CsNiZrF7 (Cmcm)

The starting structure is that of RbCdZrF7 (Cmcm), with Cd replaced by Ni, and Rb replaced by Cs.

Method
VASP relaxed the atoms and the lattice in PBE+U, with PBE PAW potentials (F, Ni_pv, Zr_sv, Cs_sv), a 520 eV cutoff, Gaussian smearing of 0.05 eV, U = 6.2 eV on Ni d and 4×4×3 k-points along the computed cell's own vectors. r2SCAN was run once at that geometry, with no U, from the same starting spins. The spins are collinear and spin–orbit coupling is left out, so no moment has an orbital part. An atom's moment is the part within a sphere round it, so the atoms' moments needn't add up to the cell's. In a test, such moments on V to Ni lay typically 0.2 to 0.4 μB from measured ordered moments. In a test, a search of spin orders like the one below ended with antiparallel spins for three in four known antiferromagnets, and with parallel ones for seven in eight ferromagnets.

Computing times, on virtual CPUs of a shared server
Method | k-points | Work | Runs | Total CPU time
PBE+U (VASP) | 4×4×3 | 1 cell of 20 atoms, relaxed | 3 | 71 min
r2SCAN (VASP) | 4×4×3 | 1 cell of 20 atoms, fixed geometry | 1 | 58 min
A total includes any relaxation, mostly from another method's geometry, and further runs for band edges, spin states, other properties or references, whose cells and meshes can differ.

A machine-learned potential finds that the relaxed structure, once disturbed, distorts and gains about 22 meV per atom or more. The PBE+U formation energy is against the pure elements, each relaxed by the same method but with no U on Ni. It includes the fitted corrections of Wang et al. (2021) that the Materials Project uses: −0.462 eV for each F and −2.541 eV for each Ni. In a test on known compounds, such values lay typically 0.05 eV per atom from measured enthalpies, and over 0.18 in one case of ten. It doesn't show whether the crystal is stable against other compounds.

Structure
The crystal is orthorhombic, Cmcm (No. 63), with a = 6.563 Å, b = 11.704 Å, c = 8.193 Å. These and the sites are of the conventional cell, and the computed one has 20 atoms.

Element | Site | Position | Spin moment in PBE+U (μB) | Spin moment in r2SCAN (μB)
F | 8f | 0, 0.1864, 0.0016 | 0.02 | 0.02
F | 8g | 0.2008, 0.3608, 1/4 | 0.00 | 0.01
F | 8g | 0.3097, 0.1649, 1/4 | 0.02 | 0.03
F | 4c | 0, 0.0027, 3/4 | 0.02 | 0.03
Ni | 4c | 0, 0.1721, 1/4 | 1.86 | 1.79
Zr | 4c | 0, 0.1844, 3/4 | 0.01 | 0.01
Cs | 4b | 0, 1/2, 0 | 0.00 | 0.00

Results
Property | Method and value
Net spin moment of the 20-atom cell | PBE+U gives 4.00 μB, r2SCAN gives 4.01 μB
Formation energy | PBE+U gives −3.388 eV/atom
Volume | PBE+U gives 15.73 Å³ per atom

In PBE+U the state given has parallel spins, and a gap at the computed k-points. Its spins started with sizes of 3 μB on Ni. The crystal was first relaxed from a start with parallel spins, and one other pattern of signs was then tried at that geometry. The first state is the one given. The other had antiparallel spins that cancel, and lay within 1 meV per atom of Ni of it, above or below. So small a difference leaves the true order open. The relaxation kept the symmetry of the atoms and their starting spins. Any distortions of under 0.02 Å were then averaged out.